Relaxed structures: TiS

One point defect at a time was put into TiS: S vacancy; Ti-on-S antisite. The perfect cell has 36 atoms. Its lattice was held, and the atoms relaxed.

A neutral S vacancy in TiS (P-6m2), 36-atom cell, relaxed in r2SCAN (VASP):
{"group": "R3m", "cell": {"a": 9.803, "c": 19.29}, "sites": [["S", "3a", 0, 0, 0.0806], ["S", "3a", 0, 0, 0.2499], ["S", "3a", 0, 0, 0.4171], ["S", "3a", 0, 0, 0.5836], ["S", "3a", 0, 0, 0.7524], ["S", "18c", 0, 0.3332, 0.4167], ["S", "18c", 0.0003, 0.3296, 0.9166], ["Ti", "9b", 0.2215, 0.1107, 0.8323], ["Ti", "9b", 0.2216, 0.1108, 0.0008], ["Ti", "9b", 0.2217, 0.4434, 0.1673], ["Ti", "9b", 0.2219, 0.1109, 0.1662], ["Ti", "9b", 0.222, 0.4439, 0.0002], ["Ti", "9b", 0.2221, 0.4442, 0.3332]]}

A neutral S vacancy in TiS (P-6m2), 36-atom cell, relaxed in PBEsol (VASP):
{"group": "R3m", "cell": {"a": 9.665, "c": 19.116}, "sites": [["S", "3a", 0, 0, 0.081], ["S", "3a", 0, 0, 0.25], ["S", "3a", 0, 0, 0.4171], ["S", "3a", 0, 0, 0.5835], ["S", "3a", 0, 0, 0.7519], ["S", "18c", 0.0001, 0.3335, 0.4167], ["S", "18c", 0.0004, 0.3299, 0.9166], ["Ti", "9b", 0.2209, 0.1105, 0.8325], ["Ti", "9b", 0.2212, 0.1106, 0.0006], ["Ti", "9b", 0.2216, 0.1108, 0.1662], ["Ti", "9b", 0.2217, 0.4434, 0.1673], ["Ti", "9b", 0.2221, 0.4442, 0.3331], ["Ti", "9b", 0.2221, 0.4442, 0.0003]]}

A neutral Ti-on-S antisite in TiS (P-6m2), 36-atom cell, relaxed in r2SCAN (VASP):
36
Lattice="6.43 -2.8298 4.9014 -6.43 -5.6596 0 6.43 -2.8298 -4.9014" pbc="T T T"
Ti 0.039 -7.541 -3.255
S 1.59 -5.655 -3.253
Ti 3.147 -7.535 -3.245
S 4.759 -5.672 -3.199
S 1.59 -8.482 -1.621
S 4.759 -8.427 -1.609
Ti -0.022 -4.706 -1.597
Ti 3.196 -4.704 -1.59
Ti 6.418 -4.714 -1.604
Ti 9.645 -4.701 -1.588
S 1.603 -2.808 -1.572
S 4.842 -2.841 -1.634
Ti -4.807 -6.031 -0.64
Ti -0.022 -7.523 0.029
Ti 3.196 -7.517 0.035
Ti 6.418 -7.524 0.019
Ti 9.645 -7.517 0.038
S -1.709 -5.654 0.013
S 1.58 -5.645 0.028
S 4.823 -5.637 0.043
S 8.037 -5.639 0.039
S 11.302 -5.642 0.033
Ti -0.103 -1.997 0.091
Ti 3.308 -2.033 0.053
S 4.842 -8.487 1.625
S 1.603 -8.45 1.685
Ti -0.026 -4.707 1.653
Ti 3.19 -4.7 1.665
Ti 6.451 -4.69 1.682
Ti 9.638 -4.7 1.665
S 1.598 -2.813 1.667
S 4.839 -2.836 1.686
Ti -0.103 -7.415 3.219
Ti 3.308 -7.43 3.169
S 1.598 -5.642 3.301
S 4.839 -5.614 3.29

A neutral Ti-on-S antisite in TiS (P-6m2), 36-atom cell, relaxed in PBEsol (VASP):
36
Lattice="6.3719 -2.79 4.8325 -6.3719 -5.5801 0 6.3719 -2.79 -4.8325" pbc="T T T"
Ti 0.027 -7.436 -3.211
Ti 3.128 -7.432 -3.205
S 1.575 -5.58 -3.212
S 4.716 -5.595 -3.152
S 1.575 -8.364 -1.604
S 4.716 -8.305 -1.588
Ti -0.021 -4.641 -1.578
Ti 3.167 -4.64 -1.569
Ti 6.359 -4.649 -1.579
Ti 9.56 -4.634 -1.566
S 4.798 -2.802 -1.613
S 1.586 -2.781 -1.548
Ti -4.768 -5.955 -0.646
Ti -0.021 -7.419 0.026
Ti 3.167 -7.411 0.031
Ti 6.359 -7.416 0.019
Ti 9.56 -7.412 0.038
S -1.677 -5.573 0.015
S 1.569 -5.565 0.029
S 4.778 -5.555 0.046
S 7.963 -5.559 0.04
S 11.19 -5.562 0.035
Ti -0.1 -1.964 0.089
Ti 3.275 -1.995 0.051
S 4.798 -8.369 1.601
Ti -0.022 -4.639 1.634
Ti 3.163 -4.632 1.646
Ti 9.544 -4.63 1.649
S 1.585 -2.77 1.649
S 1.586 -8.323 1.652
Ti 6.396 -4.621 1.664
S 4.794 -2.796 1.663
Ti 3.275 -7.331 3.132
Ti -0.1 -7.314 3.178
S 4.794 -5.535 3.244
S 1.585 -5.56 3.26
